Relaxed structures from a DFT study of S on O's site in GeO2 (P42/mnm)

They can include metastable forms and reference structures, such as a clean host or a free molecule. Learned potentials proposed many of the starting structures, and made any amorphous part.

A periodic cell (Ge32O63S, charge +2), relaxed in DD-RSH-CAM:
96
Lattice="0 8.8233 -5.7402 8.8233 0 -5.7402 -8.8233 0 -5.7402" pbc="T T T"
O 0.827 8.012 -15.807
O 1.347 5.811 -14.381
O -1.361 7.457 -14.349
O 0.895 3.674 -13.017
O -0.884 5.286 -12.963
Ge -2.194 6.64 -12.91
Ge 2.211 6.613 -12.925
O 5.273 7.937 -12.886
O -3.551 7.972 -12.932
O 0.858 7.973 -12.913
Ge -0.044 4.477 -11.595
O -1.379 3.04 -11.53
Ge -4.408 4.421 -11.483
O 1.343 5.748 -11.48
O -3.022 5.77 -11.478
O 5.733 5.763 -11.463
O 7.382 7.386 -11.465
O -5.754 7.487 -11.472
O -1.323 7.452 -11.473
O 3.048 7.455 -11.477
Ge 8.585 8.654 -11.461
Ge -4.333 8.774 -11.498
Ge 0.006 8.816 -11.47
S 1.043 1.778 -11.283
O 0.805 3.192 -10.515
Ge -2.253 2.207 -10.056
O -3.543 3.578 -10.061
O -0.782 5.179 -10.05
O -5.247 5.275 -10.057
Ge -2.188 6.631 -10.051
O -0.97 0.79 -10.002
O 5.281 3.571 -10.015
O 3.555 5.267 -10.03
Ge -6.602 6.624 -10.05
Ge 2.197 6.61 -10.042
Ge 6.562 6.596 -10.004
O -3.512 7.939 -10.038
O 0.858 7.971 -10.026
O 5.237 7.97 -10.028
Ge 2.652 2.142 -9.905
O -5.703 3.089 -8.676
Ge 0.005 0.005 -8.594
O -3.087 1.386 -8.595
O 1.43 1.376 -8.585
O -1.314 3.055 -8.634
Ge -4.379 4.439 -8.624
Ge 4.449 4.469 -8.595
O -3.036 5.748 -8.632
O 1.325 5.716 -8.616
O 5.75 5.783 -8.587
O -1.332 7.416 -8.598
O -5.746 7.473 -8.614
O 3.023 7.463 -8.589
Ge -4.345 8.752 -8.565
O 3.101 3.118 -8.541
Ge -0.12 4.492 -8.496
Ge -6.484 2.334 -7.275
O 3.577 0.831 -7.172
O -0.844 0.852 -7.174
Ge -2.203 2.206 -7.173
Ge 6.575 2.207 -7.187
O -3.514 3.59 -7.194
O 0.826 3.583 -7.188
O 5.262 3.581 -7.172
O -5.259 5.259 -7.189
O 3.563 5.283 -7.161
Ge -2.267 6.588 -7.189
Ge 2.209 6.612 -7.158
O -5.277 0.854 -7.144
Ge 2.185 2.184 -7.139
O -0.909 5.28 -7.112
O 0.843 8.023 -7.122
Ge 4.381 0 -5.72
O -3.046 1.346 -5.738
O 5.734 1.347 -5.739
O 1.339 1.351 -5.73
O -1.346 3.049 -5.738
O -5.601 3.059 -5.726
O 3.045 3.051 -5.746
Ge -4.368 4.437 -5.737
Ge -0.002 4.401 -5.716
O 1.339 5.788 -5.741
O -5.134 0.763 -4.284
O -0.849 0.838 -4.294
O 3.537 0.847 -4.294
Ge -2.19 2.205 -4.297
Ge 2.191 2.2 -4.323
O 0.862 3.574 -4.323
O -0.877 5.26 -4.311
Ge 0.009 0.015 -2.857
Ge 4.389 0.015 -2.868
O -3.068 1.343 -2.87
O 1.369 1.4 -2.866
O -1.345 3.04 -2.868
Ge -0.005 4.431 -2.918
O -0.936 0.783 -1.439

A periodic cell (Ge32O63S, charge +1, net moment 1 μB), relaxed in DD-RSH-CAM:
96
Lattice="0 8.8233 -5.7402 8.8233 0 -5.7402 -8.8233 0 -5.7402" pbc="T T T"
O 0.778 7.908 -15.777
O 3.043 7.487 -14.364
O -1.376 7.449 -14.347
Ge -0.003 8.821 -14.341
O 0.895 3.594 -12.93
O -0.848 5.26 -12.914
Ge -2.194 6.631 -12.902
Ge 2.21 6.621 -12.923
O -3.564 7.976 -12.913
O 0.848 7.972 -12.918
O 5.253 7.951 -12.919
O -1.303 3.025 -11.481
O 3.111 3.114 -11.481
Ge -4.403 4.422 -11.481
Ge 0.014 4.442 -11.481
O -3.043 5.781 -11.481
O 1.361 5.776 -11.481
O -5.803 7.524 -11.481
O -1.346 7.479 -11.481
O 3.056 7.467 -11.481
Ge 8.568 8.573 -11.481
Ge -0.005 8.82 -11.481
Ge 4.403 8.816 -11.481
O -3.539 3.578 -10.063
O -5.247 5.287 -10.064
Ge -2.194 6.631 -10.06
O -0.914 0.782 -10.039
Ge -2.213 2.207 -10.048
O 0.895 3.595 -10.032
O 5.268 3.568 -10.026
O -0.848 5.261 -10.049
O 3.567 5.27 -10.026
Ge -6.619 6.612 -10.048
Ge 2.209 6.621 -10.04
Ge 6.558 6.559 -10.005
O -3.564 7.976 -10.049
O 0.848 7.972 -10.045
O 5.253 7.951 -10.043
Ge 2.347 2.352 -9.91
O -5.716 3.11 -8.704
Ge 4.418 0.001 -8.605
O -3.061 1.362 -8.616
O 1.383 1.385 -8.58
O 5.763 1.362 -8.607
O -1.338 3.046 -8.624
Ge -4.38 4.445 -8.633
Ge -0.001 4.42 -8.605
Ge 4.444 4.445 -8.589
O -7.462 5.761 -8.615
O -3.066 5.758 -8.643
O 1.362 5.762 -8.607
O 5.757 5.758 -8.579
O -1.377 7.45 -8.615
O 3.043 7.487 -8.598
Ge -0.002 8.821 -8.622
O 3.108 3.111 -8.518
Ge -6.475 2.351 -7.313
O -0.852 0.85 -7.178
O -5.226 0.898 -7.191
O 3.566 0.851 -7.169
Ge -2.203 2.211 -7.183
Ge 6.61 2.207 -7.174
O -3.555 3.568 -7.196
O 0.849 3.567 -7.169
O 5.285 3.578 -7.159
O -5.256 5.27 -7.197
O -0.873 5.255 -7.179
O 3.577 5.287 -7.159
Ge -2.266 6.559 -7.217
Ge 2.205 6.612 -7.174
O 0.778 7.908 -7.185
Ge 2.192 2.194 -7.14
Ge -4.381 0.016 -5.741
S -7.528 1.279 -5.741
O 1.345 1.346 -5.741
O 5.769 1.349 -5.741
O -3.047 1.362 -5.741
O -1.358 3.058 -5.741
O 3.053 3.055 -5.741
Ge -4.394 4.43 -5.741
Ge -0.008 4.404 -5.741
O -3.09 5.734 -5.741
O 1.349 5.769 -5.741
O -1.472 7.354 -5.741
O -0.852 0.85 -4.304
O -5.227 0.898 -4.292
O 3.566 0.851 -4.314
Ge -2.203 2.211 -4.3
Ge 2.193 2.193 -4.343
O 0.849 3.567 -4.313
O -0.873 5.255 -4.303
Ge 4.418 0 -2.877
O 1.384 1.384 -2.902
O -1.338 3.045 -2.858
Ge -0.001 4.419 -2.877
O -0.914 0.783 -1.444

A periodic cell (Ge32O63S), relaxed in DD-RSH-CAM:
96
Lattice="0 8.8233 -5.7402 8.8233 0 -5.7402 -8.8233 0 -5.7402" pbc="T T T"
O 0.788 7.894 -15.766
Ge 0.001 4.432 -14.359
O -1.374 7.434 -14.346
Ge -0.013 8.82 -14.348
O 0.906 3.673 -12.972
O -0.869 5.267 -12.916
Ge -2.201 6.616 -12.91
Ge 2.208 6.62 -12.929
O -3.557 7.968 -12.918
O 0.845 7.974 -12.922
O 5.265 7.956 -12.923
S 1.11 1.479 -11.487
O -1.343 3.042 -11.488
Ge 0.021 4.426 -11.488
O -3.063 5.774 -11.488
O 1.356 5.795 -11.488
O -5.785 7.494 -11.488
O -1.353 7.47 -11.488
O 3.064 7.467 -11.488
Ge -0.011 8.814 -11.488
Ge 4.406 8.819 -11.488
Ge -2.202 2.19 -10.052
O -3.549 3.567 -10.063
O -5.26 5.268 -10.064
O -0.869 5.266 -10.061
Ge -6.617 6.616 -10.052
Ge -2.201 6.616 -10.067
O -3.557 7.969 -10.058
O 0.845 7.974 -10.054
O 5.265 7.957 -10.053
O -0.954 0.75 -10.011
Ge 2.332 2.277 -9.955
O 5.278 3.574 -10.036
O 0.907 3.673 -10.005
O 3.563 5.266 -10.036
Ge 2.208 6.62 -10.047
Ge 6.573 6.571 -10.02
O -5.725 3.075 -8.678
O -3.073 1.367 -8.616
O 1.369 1.372 -8.572
O 5.751 1.367 -8.62
O -1.339 3.042 -8.627
O 3.098 3.075 -8.558
Ge -4.391 4.429 -8.634
Ge 0.001 4.432 -8.618
Ge 4.432 4.429 -8.602
O -7.464 5.784 -8.628
O -3.076 5.758 -8.638
O 1.358 5.784 -8.609
O 5.747 5.758 -8.598
O -1.374 7.434 -8.63
O -5.764 7.479 -8.624
O 3.059 7.479 -8.612
Ge -4.397 8.817 -8.613
Ge -0.013 8.82 -8.628
Ge 4.426 8.818 -8.623
Ge -6.492 2.277 -7.281
O -0.863 0.842 -7.178
O 3.565 0.843 -7.177
O -5.218 0.871 -7.206
Ge -2.205 2.209 -7.189
Ge 2.19 2.192 -7.153
Ge 6.621 2.19 -7.184
O -3.545 3.574 -7.201
O 0.855 3.572 -7.175
O 5.275 3.567 -7.173
O -5.26 5.266 -7.201
O -0.872 5.251 -7.185
O 3.562 5.268 -7.172
Ge -2.251 6.571 -7.217
Ge 2.206 6.616 -7.184
O 0.789 7.894 -7.21
Ge -4.398 0.008 -5.748
O 1.34 1.347 -5.748
O 5.76 1.35 -5.748
O -3.057 1.365 -5.748
O 3.055 3.046 -5.748
O -5.684 3.103 -5.748
O -1.354 3.053 -5.748
Ge -4.398 4.425 -5.748
Ge -0.001 4.402 -5.748
Ge 4.419 4.41 -5.748
O -3.086 5.746 -5.748
O 1.345 5.771 -5.748
O -1.425 7.369 -5.748
Ge -0.16 8.581 -5.748
O -0.864 0.842 -4.319
O 3.565 0.844 -4.319
O -5.217 0.87 -4.29
Ge -2.205 2.209 -4.307
Ge 2.189 2.192 -4.343
O 0.855 3.572 -4.321
O -0.872 5.251 -4.311
O 1.369 1.372 -2.924
O -1.339 3.042 -2.869
O -0.954 0.749 -1.485

A periodic cell (Ge32O63S), relaxed in HSE06:
96
Lattice="0 8.8233 -5.7402 8.8233 0 -5.7402 -8.8233 0 -5.7402" pbc="T T T"
O 0.749 7.864 -15.756
O 3.041 7.494 -14.369
O -1.386 7.457 -14.347
Ge -0.002 8.812 -14.35
O 0.868 3.595 -12.942
O -0.857 5.27 -12.919
Ge -2.207 6.623 -12.91
Ge 2.21 6.619 -12.928
O 5.252 7.947 -12.925
O -3.557 7.952 -12.916
O 0.844 7.956 -12.918
O -1.325 3.041 -11.488
O 3.098 3.139 -11.488
Ge 0.007 4.426 -11.488
O -3.051 5.756 -11.488
O 1.363 5.761 -11.488
O 7.369 7.402 -11.488
O -5.775 7.485 -11.488
O -1.351 7.475 -11.488
O 3.055 7.475 -11.488
Ge 8.583 8.672 -11.488
Ge -0.009 8.813 -11.488
Ge -2.207 2.208 -10.053
O -3.554 3.559 -10.065
O -5.259 5.281 -10.062
O -0.857 5.271 -10.058
Ge -6.633 6.622 -10.053
Ge -2.207 6.623 -10.067
O 5.252 7.947 -10.051
O -3.558 7.952 -10.061
O 0.844 7.955 -10.058
O -0.926 0.799 -10.026
Ge 2.275 2.325 -9.961
O 0.868 3.595 -10.034
O 5.268 3.559 -10.037
O 3.572 5.284 -10.036
Ge 2.21 6.618 -10.048
Ge 6.572 6.573 -10.02
O -5.749 3.102 -8.679
Ge -4.392 0.001 -8.619
O -3.042 1.355 -8.629
O 1.368 1.359 -8.579
O -1.341 3.063 -8.624
O 3.075 3.102 -8.558
Ge -4.396 4.431 -8.633
Ge -0.005 4.425 -8.614
Ge 4.427 4.43 -8.603
O -7.457 5.745 -8.615
O -3.066 5.744 -8.64
O 1.367 5.745 -8.621
O 5.758 5.744 -8.596
O -1.386 7.458 -8.629
O 3.041 7.493 -8.608
Ge -0.002 8.812 -8.627
Ge -6.548 2.325 -7.276
O -5.151 0.917 -7.23
O -0.852 0.851 -7.183
O 3.569 0.86 -7.176
Ge -2.203 2.208 -7.189
Ge 2.191 2.189 -7.156
Ge 6.616 2.208 -7.184
O -3.556 3.559 -7.2
O 0.846 3.559 -7.178
O 5.27 3.559 -7.171
O -5.251 5.284 -7.2
O -0.868 5.269 -7.183
O 3.564 5.281 -7.174
Ge -2.251 6.573 -7.217
Ge 2.19 6.622 -7.183
O 0.748 7.863 -7.221
Ge -4.401 0.022 -5.748
Ge 4.404 0 -5.748
S -7.33 1.087 -5.746
O -3.03 1.35 -5.748
O 1.344 1.335 -5.748
O 5.77 1.341 -5.748
O -1.355 3.069 -5.748
O 3.048 3.059 -5.748
Ge -4.4 4.424 -5.748
Ge -0.004 4.406 -5.748
Ge 4.408 4.42 -5.748
O -3.078 5.734 -5.748
O 1.35 5.753 -5.748
O -5.151 0.918 -4.266
O -0.852 0.851 -4.314
O 3.57 0.86 -4.32
Ge -2.203 2.208 -4.307
Ge 2.191 2.188 -4.34
O 0.846 3.559 -4.318
O -0.867 5.269 -4.313
Ge -4.392 0.001 -2.877
O -3.042 1.354 -2.868
O 1.368 1.359 -2.917
O -1.342 3.063 -2.872
Ge -0.005 4.425 -2.882
O -0.926 0.799 -1.47

A periodic cell (Ge32O63S), relaxed in DD-RSH-CAM:
96
Lattice="0 8.8233 -5.7402 8.8233 0 -5.7402 -8.8233 0 -5.7402" pbc="T T T"
O 0.75 7.872 -15.755
O 3.043 7.486 -14.368
O -1.386 7.448 -14.348
Ge -0.006 8.81 -14.348
O 0.871 3.609 -12.944
O -0.857 5.265 -12.919
Ge -2.207 6.623 -12.909
Ge 2.211 6.618 -12.929
O -3.556 7.956 -12.915
O 0.843 7.962 -12.919
O 5.253 7.951 -12.926
O -1.323 3.034 -11.488
O 3.1 3.131 -11.488
Ge 0.006 4.428 -11.488
O -3.049 5.761 -11.488
O 1.363 5.769 -11.488
O 7.369 7.389 -11.488
O -5.779 7.482 -11.488
O -1.351 7.468 -11.488
O 3.056 7.469 -11.488
Ge 8.584 8.663 -11.488
Ge -0.01 8.812 -11.488
Ge 4.404 8.822 -11.488
Ge -2.207 2.205 -10.053
O -3.553 3.564 -10.066
O -5.257 5.276 -10.064
O -0.857 5.265 -10.058
Ge -6.633 6.622 -10.053
Ge -2.207 6.623 -10.067
O -3.556 7.956 -10.061
O 0.843 7.962 -10.057
O -0.928 0.789 -10.025
Ge 2.279 2.331 -9.953
O 0.872 3.609 -10.032
O 5.27 3.566 -10.036
O 3.572 5.277 -10.036
Ge 2.211 6.618 -10.047
Ge 6.571 6.571 -10.02
O 5.253 7.951 -10.05
O -5.743 3.097 -8.683
Ge -4.391 0.001 -8.618
O -3.043 1.361 -8.626
O 1.369 1.367 -8.576
O -1.341 3.056 -8.625
O 3.08 3.097 -8.553
Ge -4.394 4.432 -8.635
Ge -0.004 4.426 -8.613
Ge 4.429 4.432 -8.601
O -3.067 5.749 -8.64
O 5.756 5.749 -8.596
O -7.458 5.754 -8.617
O 1.365 5.755 -8.62
O -1.386 7.447 -8.629
O 3.042 7.486 -8.608
Ge -0.006 8.81 -8.628
Ge -6.545 2.331 -7.284
O -0.852 0.845 -7.182
O -5.154 0.905 -7.228
O 3.572 0.852 -7.176
Ge -2.204 2.21 -7.189
Ge 2.192 2.188 -7.154
Ge 6.616 2.205 -7.184
O -3.554 3.566 -7.2
O 0.845 3.566 -7.177
O 5.271 3.564 -7.17
O -5.251 5.277 -7.201
O -0.869 5.261 -7.184
O 3.566 5.276 -7.172
Ge -2.253 6.571 -7.216
Ge 2.19 6.622 -7.183
O 0.75 7.873 -7.221
Ge -4.399 0.021 -5.748
S -7.358 1.119 -5.748
O 1.344 1.339 -5.748
O 5.772 1.347 -5.748
O -3.032 1.358 -5.748
O -1.355 3.062 -5.748
O 3.047 3.052 -5.748
Ge -4.401 4.421 -5.748
Ge -0.004 4.407 -5.748
Ge 4.41 4.42 -5.748
O -3.08 5.739 -5.748
O 1.349 5.763 -5.748
O -0.852 0.845 -4.314
O -5.154 0.905 -4.268
O 3.572 0.852 -4.321
Ge -2.204 2.21 -4.307
Ge 2.192 2.188 -4.342
O 0.845 3.566 -4.319
O -0.869 5.261 -4.312
Ge -4.391 0.001 -2.878
O -3.043 1.361 -2.869
O 1.369 1.367 -2.92
O -1.341 3.056 -2.871
Ge -0.005 4.426 -2.883
O -0.928 0.788 -1.472
